Cubic SrSnSe2 from first principles

This crystal was derived from PbZnS2 (R-3m; itself made from PbTe by substitution) by replacing Zn by Sn, then replacing S by Se, then replacing Pb by Sr, then rearranging the Sn and Sr atoms into a pattern of space group Fd-3m.

Method
PBE: plane-wave DFT (VASP), gave the structure
PBE0@PBE: hybrid DFT (GPAW), at the PBE geometry
PET-MAD-S 1.6: machine-learned potential, relaxed for itself
GLLB-SC: DFT with a model potential (GPAW), at the PBE geometry

Computing times, on virtual CPUs of a shared server
Method | k-points | One run
PBE (VASP) | 3×3×3 | not given
GLLB-SC (GPAW) | 3×3×3 | 7.3 min on 2 CPUs
PBE0@PBE (GPAW) | 2×2×2 | 5 min on 4 CPUs
PET-MAD-S 1.6 | n/a | under 1 s on 1 CPU
One run is the wall time to compute the 16-atom cell from scratch, at fixed geometry with those k-points, plus any analysis of its bands, orbitals and charges, which differs between methods.

Structure
The crystal is cubic, Fd-3m (No. 227, origin choice 1), with a = 12.430 Å. Its sites are Se 32e (0.1268, 0.1268, 0.3732); Sn 16c (0.1250, 0.1250, 0.1250); Sr 16d (0.1250, 0.1250, 0.6250). Sr has 6 Se at 3.13 Å; Sn has 6 Se at 3.09 Å.

Properties
Property | Method and value
Band gap (eV) | PBE gives 1.48, PBE0@PBE gives 2.70, GLLB-SC gives 2.63
Formation energy (eV/atom) | PBE gives −1.208, PET-MAD-S 1.6 gives −1.357
Volume per atom (Å³) | PBE gives 30.01, PET-MAD-S 1.6 gives 29.38
Bulk modulus (GPa) | PET-MAD-S 1.6 gives 48
Harmonic-mean electron mass (m_e) | PBE gives 0.256
Harmonic-mean hole mass (m_e) | PBE gives 0.67

In PBE the gap is direct in this ordered cell; the valence edge is mainly Se p and Sn s; the conduction edge is mainly Sn p and Se s.

Stability
At 0 K, PET-MAD-S 1.6 finds no imaginary vibration at the zone centre. In PBE another ordering, of space group P4/mmm, lies 38 meV/atom lower.